Relaxed structures: WTa2

Films of WTa2 with (010) faces were cut to different thicknesses. Each has the bulk's composition, and bare surfaces. Indices refer to the conventional cell of the ordered crystal (Fmmm). On the cubic axes of the simpler crystal in which Ta and W aren't told apart, (010) is of the type {110}. The in-plane lattice was held at the bulk's, and all atoms relaxed.

The (010) surface of WTa2 (Fmmm), 4.6 Å film, relaxed in PBEsol (Quantum ESPRESSO):
6
Lattice="7.0037 0.002 0 -0.7394 3.1301 0 0 0 15.3068" pbc="T T F"
Ta 2.189 0.517 6.541
Ta 4.075 2.615 6.541
W -0.37 1.565 6.664
W 0 0 8.643
Ta 4.445 1.05 8.765
Ta 1.82 2.082 8.765

The (010) surface of WTa2 (Fmmm), 6.9 Å film, relaxed in PBEsol (Quantum ESPRESSO):
9
Lattice="7.0037 0.002 0 -0.7394 3.1301 0 0 0 17.6137" pbc="T T F"
Ta 2.153 0.509 6.512
Ta 4.111 2.624 6.512
W -0.37 1.565 6.628
W 0 0 8.807
Ta 4.439 1.048 8.807
Ta 1.826 2.084 8.807
W -0.37 1.565 10.985
Ta 2.153 0.509 11.101
Ta 4.111 2.624 11.101

The (010) surface of WTa2 (Fmmm), 9.2 Å film, relaxed in PBEsol (Quantum ESPRESSO):
12
Lattice="7.0037 0.002 0 -0.7394 3.1301 0 0 0 19.9205" pbc="T T F"
Ta 2.139 0.505 6.526
Ta 4.125 2.627 6.526
W -0.37 1.565 6.661
W 0 0 8.83
Ta 4.447 1.051 8.799
Ta 1.817 2.082 8.799
Ta 2.187 0.517 11.122
W -0.37 1.565 11.09
Ta 4.078 2.616 11.122
W 0 0 13.26
Ta 4.495 1.062 13.395
Ta 1.77 2.07 13.395

The (010) surface of WTa2 (Fmmm), 11.5 Å film, relaxed in PBEsol (Quantum ESPRESSO):
15
Lattice="7.0037 0.002 0 -0.7394 3.1301 0 0 0 22.2273" pbc="T T F"
Ta 2.138 0.505 6.513
Ta 4.126 2.627 6.513
W -0.37 1.565 6.654
W 0 0 8.842
Ta 4.45 1.051 8.801
Ta 1.814 2.081 8.801
Ta 2.181 0.515 11.114
W -0.37 1.565 11.114
Ta 4.083 2.617 11.114
W 0 0 13.386
Ta 4.45 1.051 13.427
Ta 1.814 2.081 13.427
W -0.37 1.565 15.574
Ta 2.138 0.505 15.715
Ta 4.126 2.627 15.715
